Relaxed structures: CoPt3Ni4

In CoPt3Ni4, every Pt atom was replaced by Cu or Pd. Each began in the structure of CoPt3Ni4, and the atoms and the lattice relaxed within its symmetry.

CoCu3Ni4 (P4/mmm), spin-polarized, relaxed in PBEsol (Quantum ESPRESSO):
{"group": "P4/mmm", "cell": {"a": 2.468, "c": 14.018}, "sites": [["Co", "1a", 0, 0, 0], ["Cu", "1b", 0, 0, 0.5], ["Cu", "2g", 0, 0, 0.2484], ["Ni", "2h", 0.5, 0.5, 0.1201], ["Ni", "2h", 0.5, 0.5, 0.3739]]}

CoCu3Ni4 (P4/mmm), held on the lattice of CoPt3Ni4, spin-polarized, relaxed in r2SCAN (VASP):
{"group": "P4/mmm", "cell": {"a": 2.685, "c": 13.929}, "sites": [["Co", "1a", 0, 0, 0], ["Cu", "1b", 0, 0, 0.5], ["Cu", "2g", 0, 0, 0.2501], ["Ni", "2h", 0.5, 0.5, 0.1198], ["Ni", "2h", 0.5, 0.5, 0.3747]]}

CoCu3Ni4 (P4/mmm), held on the lattice of CoPt3Ni4, spin-polarized, relaxed in PBEsol (Quantum ESPRESSO):
{"group": "P4/mmm", "cell": {"a": 2.648, "c": 14.004}, "sites": [["Co", "1a", 0, 0, 0], ["Cu", "1b", 0, 0, 0.5], ["Cu", "2g", 0, 0, 0.2487], ["Ni", "2h", 0.5, 0.5, 0.1181], ["Ni", "2h", 0.5, 0.5, 0.3741]]}
